Computed properties of LaYGaSi (Amm2)

LaYGaSi was modelled from LaYGaAl (Amm2) by replacing Al by Si.

How was it computed?
Structure relaxed by r2SCAN in our DFT code. Relaxed separately: the hybrid HSE06 (our DFT code).

Computing times, on virtual CPUs of a shared AMD EPYC server
Method | k-points | One run
r2SCAN (our DFT code) | 9×9×9 | 51 s on 1 CPU
SCAN (VASP) | 9×9×9 | not given
HSE06 (our DFT code) | 7×7×7 | 88 s on 2 CPUs
One run is the wall time to compute the 4-atom cell from scratch, at fixed geometry with those k-points, plus any analysis of its bands, orbitals and charges, which differs between methods.

The plasma energy is the unscreened one, from the bands' slopes on the Fermi surface, which was sampled on a fine grid of its own, and not on the k-mesh. It is not the plasmon's energy, which is shifted by transitions between bands. Among metals that have been measured, Drude fits to optical data mostly come within 10% of such values for simple and noble metals. They are up to about 40% lower for transition metals and their compounds, and lower still for strongly correlated ones. The mean over directions is a root mean square. The resistivity is only the part that phonons cause in a perfect, ordered crystal, by the Boltzmann equation with harmonic phonons and no thermal expansion. In tests, half of 74 compounds measured 1.1 to 2 times r2SCAN's value, or 1.2 to 2.1 times PBEsol's, in part from their defects. A quarter measured more, carbides often several times as much, and a few about a third less than was computed. The mean over directions is the inverse of the mean conductivity, and is near a polycrystal's value. HSE06 tends to make a metal's bands too wide and its moments too large, so a GGA is often nearer to measurement.

Where are the atoms?
The crystal is orthorhombic (Amm2). Its primitive cell in POSCAR format:
LaYGaSi
1.0
4.0378 0 0
0 2.22 5.575
0 -2.22 5.575
Si Ga Y La
1 1 1 1
Direct
0 0.2831 0.2831
0.5 0.4246 0.4246
0.5 0.7223 0.7223
0 0.0014 0.0014

What does the calculation predict?
Property | Method and value
Formation energy (eV/atom) | r2SCAN gives −0.791, HSE06 gives −0.812
Volume per atom (Å³) | r2SCAN gives 24.99, HSE06 gives 24.94
Resistivity from phonons at 300 K (mean over directions), in μΩ cm | r2SCAN gives 68.5
Drude plasma energy (mean over directions), in eV | r2SCAN gives 3.04

It has no band gap in r2SCAN, and the states at the Fermi level are mainly Y d and La d. It has none in HSE06 either. GAM in the program VASP has no result, as it relaxes the parent to another structure.

What is known of its stability?
At 0 K, r2SCAN finds no imaginary vibration in a supercell of 108 atoms.